Relaxed structures: BaIrSiO6

In BaIrSiO6, every Ir atom was replaced by Co or Rh. Each began in the structure of BaIrSiO6, and the atoms and the lattice relaxed within its symmetry.

BaIrSiO6 (P312), spin-polarized, relaxed in HSE12s (our DFT code):
{"group": "P312", "cell": {"a": 4.933, "c": 5.785}, "sites": [["Ba", "1a", 0, 0, 0], ["Ir", "1f", "2/3", "1/3", 0.5], ["O", "6l", 0.0184, 0.3914, 0.675], ["Si", "1d", "1/3", "2/3", 0.5]]}

BaIrSiO6 (P312), spin-polarized, relaxed in LDA (SIESTA) (doubtful):
{"group": "P312", "cell": {"a": 4.954, "c": 5.65}, "sites": [["Ba", "1a", 0, 0, 0], ["Ir", "1f", "2/3", "1/3", 0.5], ["O", "6l", 0.0197, 0.3983, 0.6833], ["Si", "1d", "1/3", "2/3", 0.5]]}

BaCoSiO6 (P312), spin-polarized, not the ground state, relaxed in PBEsol (our DFT code):
{"group": "P312", "cell": {"a": 4.803, "c": 5.734}, "sites": [["Ba", "1a", 0, 0, 0], ["Co", "1f", "2/3", "1/3", 0.5], ["O", "6l", 0.0081, 0.3939, 0.6779], ["Si", "1d", "1/3", "2/3", 0.5]]}

BaCoSiO6 (P312), spin-polarized, not the ground state, relaxed in HSE12s (our DFT code):
{"group": "P312", "cell": {"a": 4.789, "c": 5.756}, "sites": [["Ba", "1a", 0, 0, 0], ["Co", "1f", "2/3", "1/3", 0.5], ["O", "6l", 0.0084, 0.3955, 0.6742], ["Si", "1d", "1/3", "2/3", 0.5]]}

BaCoSiO6 (P312), spin-polarized, not the ground state, relaxed in HSE06 (our DFT code):
{"group": "P312", "cell": {"a": 4.796, "c": 5.773}, "sites": [["Ba", "1a", 0, 0, 0], ["Co", "1f", "2/3", "1/3", 0.5], ["O", "6l", 0.0064, 0.3957, 0.6752], ["Si", "1d", "1/3", "2/3", 0.5]]}

BaCoSiO6 (P312), spin-polarized, not the ground state, relaxed in LDA (SIESTA) (doubtful):
{"group": "P312", "cell": {"a": 4.752, "c": 5.7}, "sites": [["Ba", "1a", 0, 0, 0], ["Co", "1f", "2/3", "1/3", 0.5], ["O", "6l", 0.0075, 0.3943, 0.6792], ["Si", "1d", "1/3", "2/3", 0.5]]}

BaRhSiO6 (P312), spin-polarized, relaxed in PBEsol (our DFT code) (doubtful):
{"group": "P312", "cell": {"a": 4.953, "c": 5.734}, "sites": [["Ba", "1a", 0, 0, 0], ["O", "6l", 0.0204, 0.3995, 0.6814], ["Rh", "1f", "2/3", "1/3", 0.5], ["Si", "1d", "1/3", "2/3", 0.5]]}

BaRhSiO6 (P312), spin-polarized, relaxed in HSE12s (our DFT code):
{"group": "P312", "cell": {"a": 4.908, "c": 5.78}, "sites": [["Ba", "1a", 0, 0, 0], ["O", "6l", 0.0179, 0.3935, 0.6756], ["Rh", "1f", "2/3", "1/3", 0.5], ["Si", "1d", "1/3", "2/3", 0.5]]}

BaRhSiO6 (P312), spin-polarized, relaxed in HSE06 (our DFT code):
{"group": "P312", "cell": {"a": 4.939, "c": 5.795}, "sites": [["Ba", "1a", 0, 0, 0], ["O", "6l", 0.0186, 0.3934, 0.6764], ["Rh", "1f", "2/3", "1/3", 0.5], ["Si", "1d", "1/3", "2/3", 0.5]]}

BaRhSiO6 (P312), spin-polarized, relaxed in LDA (SIESTA) (doubtful):
{"group": "P312", "cell": {"a": 4.923, "c": 5.671}, "sites": [["Ba", "1a", 0, 0, 0], ["O", "6l", 0.0205, 0.3992, 0.6833], ["Rh", "1f", "2/3", "1/3", 0.5], ["Si", "1d", "1/3", "2/3", 0.5]]}

BaCoSiO6 (P312), held on the lattice of BaIrSiO6, spin-polarized, relaxed in r2SCAN (our DFT code):
{"group": "P312", "cell": {"a": 4.977, "c": 5.806}, "sites": [["Ba", "1a", 0, 0, 0], ["Co", "1f", "2/3", "1/3", 0.5], ["O", "6l", 0.0091, 0.4008, 0.6741], ["Si", "1d", "1/3", "2/3", 0.5]]}

BaCoSiO6 (P312), held on the lattice of BaIrSiO6, spin-polarized, relaxed in PBEsol (our DFT code):
{"group": "P312", "cell": {"a": 4.986, "c": 5.723}, "sites": [["Ba", "1a", 0, 0, 0], ["Co", "1f", "2/3", "1/3", 0.5], ["O", "6l", 0.0086, 0.3999, 0.6768], ["Si", "1d", "1/3", "2/3", 0.5]]}

BaCoSiO6 (P312), held on the lattice of BaIrSiO6, spin-polarized, relaxed in HSE12s (our DFT code):
{"group": "P312", "cell": {"a": 4.933, "c": 5.785}, "sites": [["Ba", "1a", 0, 0, 0], ["Co", "1f", "2/3", "1/3", 0.5], ["O", "6l", 0.0124, 0.3996, 0.6718], ["Si", "1d", "1/3", "2/3", 0.5]]}

BaCoSiO6 (P312), held on the lattice of BaIrSiO6, spin-polarized, relaxed in HSE06 (our DFT code):
{"group": "P312", "cell": {"a": 4.962, "c": 5.8}, "sites": [["Ba", "1a", 0, 0, 0], ["Co", "1f", "2/3", "1/3", 0.5], ["O", "6l", 0.0076, 0.4022, 0.6736], ["Si", "1d", "1/3", "2/3", 0.5]]}

BaCoSiO6 (P312), held on the lattice of BaIrSiO6, spin-polarized, relaxed in LDA (SIESTA):
{"group": "P312", "cell": {"a": 4.954, "c": 5.647}, "sites": [["Ba", "1a", 0, 0, 0], ["Co", "1f", "2/3", "1/3", 0.5], ["O", "6l", 0.0075, 0.4005, 0.6793], ["Si", "1d", "1/3", "2/3", 0.5]]}
